SrBiSe2F (P4/nmm)

The starting structure is a calculated one, made by putting other elements into a structure from the Materials Project or the Crystallography Open Database and relaxing it with the learned potential PET-OMat.

HSE06+D3: hybrid DFT (VASP), gave the structure
r2SCAN+D3(BJ): meta-GGA DFT (our DFT code), relaxed for itself
PET-MAD-S 1.6+D3(BJ): machine-learned potential, relaxed for itself

Computing times, on virtual CPUs of a shared Intel Xeon server
Method | k-points | One run
HSE06+D3 (VASP) | 3×3×1 | not given
r2SCAN+D3(BJ) (our DFT code) | 7×7×2 | 79 s on 1 CPU
r2SCAN+D4 (VASP) | 7×7×2 | not given
MS-PBEl (VASP) | 7×7×2 | not given
HISS (our DFT code) | 4×4×1 | 2.7 min on 1 CPU
PET-MAD-S 1.6+D3(BJ) | n/a | under 1 s on 1 CPU
One run is the wall time to compute the 10-atom cell from scratch, at fixed geometry with those k-points, plus any analysis of its bands, orbitals and charges, which differs between methods. Semilocal runs correct the energies, forces and stresses of HSE06+D3 (VASP) and HISS (our DFT code) for a coarse k-mesh, and a single run's time leaves them out.

Spin-orbit coupling is left out of the properties listed below, though the crystal holds Bi. HSE06+D3 (VASP): In tests on layered crystals, this functional mostly had a layer's own lattice within 1%, but put the layers 2 to 3% too far apart. The HSE06+D3 k-mesh is coarse, which can put its gap about 0.1 eV off.

The crystal is tetragonal (P4/nmm). Its primitive cell in extended XYZ format, in Å:
10
Lattice="4.1278 0 0 0 4.1278 0 0 0 14.6303" pbc="T T T"
F 0 0 0
F 2.064 2.064 0
Se 2.064 0 5.797
Se 0 2.064 8.834
Se 2.064 0 11.874
Se 0 2.064 2.756
Sr 2.064 0 1.416
Sr 0 2.064 13.214
Bi 2.064 0 9.263
Bi 0 2.064 5.367

Property | HSE06+D3 | r2SCAN+D3(BJ) | PET-MAD-S 1.6+D3(BJ)
Band gap (eV) | 0.96 | 0.86 | n/a
Formation energy (eV/atom) | n/a | −1.982 | −2.001
Volume per atom (Å³) | 24.93 | 24.88 | 24.85
Harmonic-mean electron mass (m_e) | n/a | 0.151 | n/a
Harmonic-mean hole mass (m_e) | n/a | 0.20 | n/a

In HSE06+D3 the gap is direct. MS-PBEl typically makes a semiconductor's gap 0.7 eV too narrow. MS-PBEl in the program VASP disagrees on the band gap, giving 0.60 eV.

At 0 K, rVV10 in our DFT code finds it unstable against strain.